Tl2InSbS4 (I-42m)

Tl2InSbS4 was derived from Tl3SbS4 (I-43m; itself made from Tl3NbSe4 by substitution) by replacing 33.3% of the Tl by In in an ordered pattern.

How was it computed?
VASP relaxed the cell in PBE, with PBE PAW potentials (S, In_d, Sb, Tl_d), a 450 eV cutoff, Gaussian smearing of 0.02 eV. That geometry also served for the hybrid HSE06@PBE (GPAW). A copy was also relaxed with the machine-learned potential PET-MAD-S 1.6.

Computing times, on virtual CPUs of a shared server
Method | k-points | One run
PBE (VASP) | 5×5×5 | not given
rSCAN (GPAW) | 5×5×5 | 6.5 min on 4 CPUs
HSE06@PBE (GPAW) | 3×3×3 | 2.1 min on 2 CPUs
PET-MAD-S 1.6 | n/a | under 1 s on 1 CPU
One run is the wall time to compute the 8-atom cell from scratch, at fixed geometry with those k-points, plus any analysis of its bands, orbitals and charges, which differs between methods.

A machine-learned potential finds that this structure, once disturbed, distorts and gains at least 16 meV per atom. The HSE06@PBE k-mesh misses a band edge, which was reached by a step of 0.25 eV along the PBE bands. Spin-orbit coupling is left out of the properties listed below, though the crystal holds Tl. The formation energy's elemental references include the S8 molecule.

Where are the atoms?
The crystal is tetragonal (I-42m). Its primitive cell in extended XYZ format, in Å:
8
Lattice="-3.9361 3.9361 3.9017 3.9361 -3.9361 3.9017 3.9361 3.9361 -3.9017" pbc="T T T"
S 2.568 2.568 2.519
S -1.368 1.368 1.383
S 1.368 -1.368 1.383
S 1.368 1.368 6.421
Sb 0 0 0
In 0 0 3.902
Tl 0 3.936 0
Tl 3.936 0 0

What does the calculation predict?
Property | Method and value
Band gap (eV) | PBE gives 0.92, HSE06@PBE gives 1.61
Formation energy (eV/atom) | PBE gives −0.232, PET-MAD-S 1.6 gives −0.362
Volume per atom (Å³) | PBE gives 30.22, PET-MAD-S 1.6 gives 28.47
Harmonic-mean hole mass (m_e) | PBE gives 0.60

In PBE the gap is indirect; the valence edge is mainly S p and In s; the conduction edge is mainly S p and Sb s.

What is known of its stability?
At 0 K, PET-MAD-S 1.6 finds a vibration that is very soft or unstable.